Relaxed structures: Zr2HfNbSe8

Biaxial strain was applied to Zr2HfNbSe8 in the (100) plane. Positive strain is tensile. Indices refer to the conventional cell of the ordered crystal (C2/m). The atoms and the rest of the lattice relaxed, so that the only stress is the imposed one.

Zr2HfNbSe8 (C2/m), relaxed in optPBE-vdW (VASP):
{"group": "C2/m", "cell": {"a": 12.712, "b": 7.453, "c": 9.055, "beta": 134.56}, "sites": [["Hf", "2c", 0, 0, 0.5], ["Nb", "2d", 0, 0.5, 0.5], ["Se", "4i", 0.2068, 0.5, 0.1694], ["Se", "4i", 0.2101, 0, 0.1747], ["Se", "8j", 0.0457, 0.2541, 0.3387], ["Zr", "4e", 0.25, 0.25, 0]]}

Zr2HfNbSe8 (C2/m), -1% biaxial strain in the (100) plane, relaxed in r2SCAN+rVV10 (our DFT code):
{"group": "C2/m", "cell": {"a": 12.362, "b": 7.327, "c": 8.82, "beta": 133.45}, "sites": [["Hf", "2c", 0, 0, 0.5], ["Nb", "2d", 0, 0.5, 0.5], ["Se", "4i", 0.207, 0.5, 0.1744], ["Se", "4i", 0.2105, 0, 0.1801], ["Se", "8j", 0.0456, 0.254, 0.334], ["Zr", "4e", 0.25, 0.25, 0]]}

Zr2HfNbSe8 (C2/m), -1% biaxial strain in the (100) plane, relaxed in rVV10 (our DFT code):
{"group": "C2/m", "cell": {"a": 12.387, "b": 7.4, "c": 8.87, "beta": 133.21}, "sites": [["Hf", "2c", 0, 0, 0.5], ["Nb", "2d", 0, 0.5, 0.5], ["Se", "4i", 0.2048, 0.5, 0.1741], ["Se", "4i", 0.2081, 0, 0.1796], ["Se", "8j", 0.0476, 0.2539, 0.3334], ["Zr", "4e", 0.25, 0.25, 0]]}

Zr2HfNbSe8 (C2/m), -1% biaxial strain in the (100) plane, relaxed in optPBE-vdW (VASP):
{"group": "C2/m", "cell": {"a": 12.68, "b": 7.378, "c": 8.962, "beta": 133.97}, "sites": [["Hf", "2c", 0, 0, 0.5], ["Nb", "2d", 0, 0.5, 0.5], ["Se", "4i", 0.2084, 0.5, 0.1744], ["Se", "4i", 0.2119, 0, 0.18], ["Se", "8j", 0.0441, 0.2539, 0.3336], ["Zr", "4e", 0.25, 0.25, 0]]}

Zr2HfNbSe8 (C2/m), +1% biaxial strain in the (100) plane, relaxed in r2SCAN+rVV10 (our DFT code):
{"group": "C2/m", "cell": {"a": 12.441, "b": 7.475, "c": 8.866, "beta": 133.71}, "sites": [["Hf", "2c", 0, 0, 0.5], ["Nb", "2d", 0, 0.5, 0.5], ["Se", "4i", 0.037, 0.5, 0.8294], ["Se", "4i", 0.0392, 0, 0.8346], ["Se", "8j", 0.2051, 0.2543, 0.6569], ["Zr", "4e", 0.25, 0.25, 0]]}

Zr2HfNbSe8 (C2/m), +1% biaxial strain in the (100) plane, relaxed in rVV10 (our DFT code):
{"group": "C2/m", "cell": {"a": 12.437, "b": 7.55, "c": 8.909, "beta": 133.38}, "sites": [["Hf", "2c", 0, 0, 0.5], ["Nb", "2d", 0, 0.5, 0.5], ["Se", "4i", 0.0349, 0.5, 0.8301], ["Se", "4i", 0.0372, 0, 0.8352], ["Se", "8j", 0.2078, 0.2542, 0.6572], ["Zr", "4e", 0.25, 0.25, 0]]}

Zr2HfNbSe8 (C2/m), +1% biaxial strain in the (100) plane, relaxed in optPBE-vdW (VASP):
{"group": "C2/m", "cell": {"a": 12.756, "b": 7.527, "c": 9.002, "beta": 134.23}, "sites": [["Hf", "2c", 0, 0, 0.5], ["Nb", "2d", 0, 0.5, 0.5], ["Se", "4i", 0.0387, 0.5, 0.83], ["Se", "4i", 0.0407, 0, 0.8351], ["Se", "8j", 0.2038, 0.2542, 0.6568], ["Zr", "4e", 0.25, 0.25, 0]]}

Zr2HfNbSe8 (C2/m), +2% biaxial strain in the (100) plane, relaxed in r2SCAN+rVV10 (our DFT code):
{"group": "C2/m", "cell": {"a": 12.508, "b": 7.549, "c": 8.823, "beta": 133.44}, "sites": [["Hf", "2c", 0, 0, 0.5], ["Nb", "2d", 0, 0.5, 0.5], ["Se", "4i", 0.0404, 0.5, 0.8337], ["Se", "4i", 0.0425, 0, 0.8388], ["Se", "8j", 0.2018, 0.2544, 0.6527], ["Zr", "4e", 0.25, 0.25, 0]]}

Zr2HfNbSe8 (C2/m), +2% biaxial strain in the (100) plane, relaxed in rVV10 (our DFT code):
{"group": "C2/m", "cell": {"a": 12.488, "b": 7.625, "c": 8.858, "beta": 133.03}, "sites": [["Hf", "2c", 0, 0, 0.5], ["Nb", "2d", 0, 0.5, 0.5], ["Se", "4i", 0.0382, 0.5, 0.8345], ["Se", "4i", 0.0404, 0, 0.8394], ["Se", "8j", 0.2045, 0.2543, 0.6529], ["Zr", "4e", 0.25, 0.25, 0]]}

Zr2HfNbSe8 (C2/m), +2% biaxial strain in the (100) plane, relaxed in optPBE-vdW (VASP):
{"group": "C2/m", "cell": {"a": 12.822, "b": 7.602, "c": 8.954, "beta": 133.95}, "sites": [["Hf", "2c", 0, 0, 0.5], ["Nb", "2d", 0, 0.5, 0.5], ["Se", "4i", 0.0421, 0.5, 0.8345], ["Se", "4i", 0.0441, 0, 0.8394], ["Se", "8j", 0.2004, 0.2542, 0.6524], ["Zr", "4e", 0.25, 0.25, 0]]}

Zr2HfNbSe8 (C2/m), +2% biaxial strain in the (100) plane, other dimensions held, relaxed in r2SCAN+rVV10 (our DFT code):
{"group": "C2/m", "cell": {"a": 12.511, "b": 7.549, "c": 8.916, "beta": 133.44}, "sites": [["Hf", "2c", 0, 0, 0.5], ["Nb", "2d", 0, 0.5, 0.5], ["Se", "4i", 0.0394, 0.5, 0.8302], ["Se", "4i", 0.0416, 0, 0.8356], ["Se", "8j", 0.2027, 0.2543, 0.6558], ["Zr", "4e", 0.25, 0.25, 0]]}

Zr2HfNbSe8 (C2/m), +2% biaxial strain in the (100) plane, other dimensions held, relaxed in rVV10 (our DFT code):
{"group": "C2/m", "cell": {"a": 12.522, "b": 7.625, "c": 8.965, "beta": 133.18}, "sites": [["Hf", "2c", 0, 0, 0.5], ["Nb", "2d", 0, 0.5, 0.5], ["Se", "4i", 0.0373, 0.5, 0.8308], ["Se", "4i", 0.0396, 0, 0.836], ["Se", "8j", 0.2054, 0.2542, 0.6562], ["Zr", "4e", 0.25, 0.25, 0]]}

Zr2HfNbSe8 (C2/m), +2% biaxial strain in the (100) plane, other dimensions held, relaxed in optPBE-vdW (VASP):
{"group": "C2/m", "cell": {"a": 12.832, "b": 7.602, "c": 9.058, "beta": 133.98}, "sites": [["Hf", "2c", 0, 0, 0.5], ["Nb", "2d", 0, 0.5, 0.5], ["Se", "4i", 0.0409, 0.5, 0.8306], ["Se", "4i", 0.043, 0, 0.8358], ["Se", "8j", 0.2014, 0.2542, 0.6559], ["Zr", "4e", 0.25, 0.25, 0]]}
